Crystal record: YCuV3O8 (P3m1)

The starting structure is that of LiYMo3O8 (P3m1), with Mo replaced by V, and Li replaced by Cu.

VASP relaxed the atoms and the lattice in PBE+U, with PBE PAW potentials (O, V_pv, Cu, Y_sv), a 520 eV cutoff, Gaussian smearing of 0.05 eV, U = 3.25 eV on V d and 5×5×5 k-points along the computed cell's own vectors. r2SCAN was run once at that geometry, with no U, from the same starting spins. The spins are collinear and spin–orbit coupling is left out, so no moment has an orbital part. An atom's moment is the part within a sphere round it, so the atoms' moments needn't add up to the cell's. In a test, such moments on V to Ni lay typically 0.2 to 0.4 μB from measured ordered moments. In a test, a search of spin orders like the one below ended with antiparallel spins for three in four known antiferromagnets, and with parallel ones for seven in eight ferromagnets.

Computing times, on virtual CPUs of a shared Intel Xeon server
Method | k-points | Work | Runs | Total CPU time
PBE+U (VASP) | 5×5×5 | 1 cell of 13 atoms, relaxed | 7 | 4.8 h
r2SCAN (VASP) | 5×5×5 | 1 cell of 13 atoms, fixed geometry | 1 | 18 min
A total includes any relaxation, mostly from another method's geometry, and further runs for band edges, spin states, other properties or references, whose cells and meshes can differ.

A machine-learned potential finds that the relaxed structure, once disturbed, distorts and gains about 12 meV per atom or more. The PBE+U formation energy is against the pure elements, each relaxed by the same method but with no U on V. It includes the fitted corrections of Wang et al. (2021) that the Materials Project uses: −0.687 eV for each O and −1.700 eV for each V. In a test on known compounds, such values lay typically 0.05 eV per atom from measured enthalpies, and over 0.18 in one case of ten. It doesn't show whether the crystal is stable against other compounds.

The crystal is trigonal (P3m1). Its 13-atom cell in extended XYZ format, in Å:
13
Lattice="5.9138 0 0 -2.9569 5.1215 0 0 0 5.0836" pbc="T T T"
O 0 0 0.296
O -1.408 2.601 0.251
O 0 5.04 0.251
O 1.408 2.601 0.251
O 0 3.414 2.334
O 1.437 0.829 2.348
O 2.957 3.463 2.348
O 4.477 0.829 2.348
V 0 1.757 1.276
V 1.435 4.243 1.276
V -1.435 4.243 1.276
Cu 0 0 3.519
Y 2.957 1.707 3.841

Spin moments in μB, in the same order of atoms:
PBE+U: −0.02 −0.05 −0.05 −0.05 0.00 −0.04 −0.04 −0.04 1.09 1.09 1.09 −0.10 0.02
r2SCAN: −0.02 −0.05 −0.05 −0.05 −0.01 −0.04 −0.04 −0.04 1.08 1.08 1.08 −0.15 0.03

Property | Method and value
Net spin moment of the 13-atom cell | PBE+U gives 3.00 μB, r2SCAN gives 3.01 μB
Formation energy | PBE+U gives −2.508 eV/atom
Volume | PBE+U gives 11.84 Å³ per atom

In PBE+U the state given has parallel spins, and a gap at the computed k-points. Its spins started with sizes of 3 μB on V and 1 μB on Cu. The crystal was first relaxed from a start with parallel spins, and two other patterns of signs were then tried at that geometry. The first state is the one given. The nearest other had antiparallel spins that cancel, and lay 2 meV per atom of V above it. So small a difference leaves the true order open. The relaxation kept the symmetry of the atoms and their starting spins. Any distortions of under 0.02 Å were then averaged out.